Crystal record: LaNiCu2 (R-3m)

This crystal was modelled from SrNiCu2 (R-3m) by replacing Sr by La.

r2SCAN: meta-GGA DFT (our DFT code), gave the structure
PBEsol: plane-wave DFT (our DFT code), relaxed for itself

Computing times, on virtual CPUs of a shared AMD EPYC server
Method | k-points | One run
r2SCAN (our DFT code) | 11×11×11 | 40 s on 1 CPU
PBEsol (our DFT code) | 11×11×11 | 33 s on 1 CPU
SCAN (VASP) | 11×11×11 | not given
mBEEF (VASP) | 11×11×11 | not given
HSE06 (our DFT code) | 9×9×9 | 41 s on 6 CPUs
HSE12s+SOC (our DFT code) | 9×9×9 | 2.5 min on 16 CPUs
PBEsol+DMFT (w2dynamics) | 12×12×12 | not given
One run is the wall time to compute the 4-atom cell from scratch, at fixed geometry with those k-points, plus any analysis of its bands, orbitals and charges, which differs between methods. DMFT's k-points and times are for primitive cells, which can have fewer atoms, and one run covers its bands and all the iterations of its loop.

The properties listed below are for a state with no moment on Ni. The plasma energy is the unscreened one, from the bands' slopes on the Fermi surface, which was sampled on a fine grid of its own, and not on the k-mesh. It is not the plasmon's energy, which is shifted by transitions between bands. Among metals that have been measured, Drude fits to optical data mostly come within 10% of such values for simple and noble metals. They are up to about 40% lower for transition metals and their compounds, and lower still for strongly correlated ones. The mean over directions is a root mean square. The product ρλ of resistivity and mean free path follows from the Fermi surface alone, which was sampled on a fine grid of its own, and not on the k-mesh. It assumes one mean free path λ for all electrons, and gives neither ρ nor λ by itself. The smaller it is, the less resistivity a thin film's or wire's surfaces add. As a guide to real films it is rough: among metals that have been measured, fits to resistivity against thickness match it for some, and are larger for most, at times tenfold. The mean over directions is a harmonic one, and can be far from the value in any one direction: here the values in the basal plane and along c differ by a factor of up to 1.9.

Formation energy (eV/atom): r2SCAN gives −0.129, PBEsol gives −0.118
Volume per atom (Å³): r2SCAN gives 18.09, PBEsol gives 17.57
Drude plasma energy (mean over directions), in eV: r2SCAN gives 4.06, PBEsol gives 4.08
Resistivity times mean free path, ρλ (mean over directions), in 10⁻¹⁶ Ω m²: r2SCAN gives 11.2, PBEsol gives 10.5

It has no band gap in r2SCAN. It has none in HSE06 or HSE12s+SOC either. Dynamical mean-field theory (PBEsol+DMFT in w2dynamics; U = 8.5 eV and J = 0.93 eV on Ni d; no 4f states) describes the paramagnet at 600 K. Such results depend on U and J. The paramagnet is a Fermi liquid. It has a mass enhancement of 1.3 and no large unscreened d moment.

At 0 K, PBEsol finds an imaginary vibration in a supercell of 256 atoms, which may only come from too few k-points.

Trigonal, R-3m (No. 166, hexagonal axes), with a = 4.138 Å, c = 14.637 Å
Ni 3b (0, 0, 1/2)
Cu 6c (0, 0, 0.1970)
La 3a (0, 0, 0)